Relaxed structures: Zr2PtPdGa2

In Zr2PtPdGa2, every Ga atom was replaced by Al, Si or Ge. Each began in the structure of Zr2PtPdGa2, and the atoms and the lattice relaxed within its symmetry.

Zr2PtPdGa2 (P-6m2), relaxed in PBEsol (our DFT code):
{"group": "P-6m2", "cell": {"a": 4.461, "c": 5.808}, "sites": [["Ga", "1b", 0, 0, 0.5], ["Ga", "1c", "1/3", "2/3", 0], ["Pd", "1a", 0, 0, 0], ["Pt", "1d", "1/3", "2/3", 0.5], ["Zr", "2i", "2/3", "1/3", 0.251]]}

Zr2PtPdGa2 (P-6m2), relaxed in mBEEF (VASP):
{"group": "P-6m2", "cell": {"a": 4.455, "c": 5.908}, "sites": [["Ga", "1b", 0, 0, 0.5], ["Ga", "1c", "1/3", "2/3", 0], ["Pd", "1a", 0, 0, 0], ["Pt", "1d", "1/3", "2/3", 0.5], ["Zr", "2i", "2/3", "1/3", 0.2513]]}

Zr2PtPdAl2 (P-6m2), relaxed in mBEEF (VASP):
{"group": "P-6m2", "cell": {"a": 4.522, "c": 5.71}, "sites": [["Al", "1b", 0, 0, 0.5], ["Al", "1c", "1/3", "2/3", 0], ["Pd", "1a", 0, 0, 0], ["Pt", "1d", "1/3", "2/3", 0.5], ["Zr", "2i", "2/3", "1/3", 0.2516]]}

Zr2PtPdSi2 (P-6m2), unstable to distortion according to a learned potential, relaxed in r2SCAN (our DFT code) (doubtful: it relaxed to a cell whose proportions differ from the given one's by over 8%):
{"group": "P-6m2", "cell": {"a": 4.096, "c": 7.191}, "sites": [["Pd", "1a", 0, 0, 0], ["Pt", "1d", "1/3", "2/3", 0.5], ["Si", "1b", 0, 0, 0.5], ["Si", "1c", "1/3", "2/3", 0], ["Zr", "2i", "2/3", "1/3", 0.2508]]}

Zr2PtPdSi2 (P-6m2), unstable to distortion according to a learned potential, relaxed in mBEEF (VASP) (doubtful: it relaxed to a cell whose proportions differ from the given one's by over 8%):
{"group": "P-6m2", "cell": {"a": 4.065, "c": 7.169}, "sites": [["Pd", "1a", 0, 0, 0], ["Pt", "1d", "1/3", "2/3", 0.5], ["Si", "1b", 0, 0, 0.5], ["Si", "1c", "1/3", "2/3", 0], ["Zr", "2i", "2/3", "1/3", 0.2515]]}

Zr2PtPdGe2 (P-6m2), unstable to distortion according to a learned potential, relaxed in r2SCAN (our DFT code):
{"group": "P-6m2", "cell": {"a": 4.4, "c": 6.179}, "sites": [["Ge", "1b", 0, 0, 0.5], ["Ge", "1c", "1/3", "2/3", 0], ["Pd", "1a", 0, 0, 0], ["Pt", "1d", "1/3", "2/3", 0.5], ["Zr", "2i", "2/3", "1/3", 0.2492]]}

Zr2PtPdGe2 (P-6m2), unstable to distortion according to a learned potential, relaxed in mBEEF (VASP):
{"group": "P-6m2", "cell": {"a": 4.332, "c": 6.296}, "sites": [["Ge", "1b", 0, 0, 0.5], ["Ge", "1c", "1/3", "2/3", 0], ["Pd", "1a", 0, 0, 0], ["Pt", "1d", "1/3", "2/3", 0.5], ["Zr", "2i", "2/3", "1/3", 0.2497]]}

Zr2PtPdAl2 (P-6m2), held on the lattice of Zr2PtPdGa2, relaxed in PBEsol (our DFT code):
{"group": "P-6m2", "cell": {"a": 4.461, "c": 5.808}, "sites": [["Al", "1b", 0, 0, 0.5], ["Al", "1c", "1/3", "2/3", 0], ["Pd", "1a", 0, 0, 0], ["Pt", "1d", "1/3", "2/3", 0.5], ["Zr", "2i", "2/3", "1/3", 0.2513]]}

Zr2PtPdAl2 (P-6m2), held on the lattice of Zr2PtPdGa2, relaxed in r2SCAN (our DFT code):
{"group": "P-6m2", "cell": {"a": 4.465, "c": 5.961}, "sites": [["Al", "1b", 0, 0, 0.5], ["Al", "1c", "1/3", "2/3", 0], ["Pd", "1a", 0, 0, 0], ["Pt", "1d", "1/3", "2/3", 0.5], ["Zr", "2i", "2/3", "1/3", 0.2515]]}

Zr2PtPdAl2 (P-6m2), held on the lattice of Zr2PtPdGa2, relaxed in mBEEF (VASP):
{"group": "P-6m2", "cell": {"a": 4.454, "c": 5.909}, "sites": [["Al", "1b", 0, 0, 0.5], ["Al", "1c", "1/3", "2/3", 0], ["Pd", "1a", 0, 0, 0], ["Pt", "1d", "1/3", "2/3", 0.5], ["Zr", "2i", "2/3", "1/3", 0.2519]]}
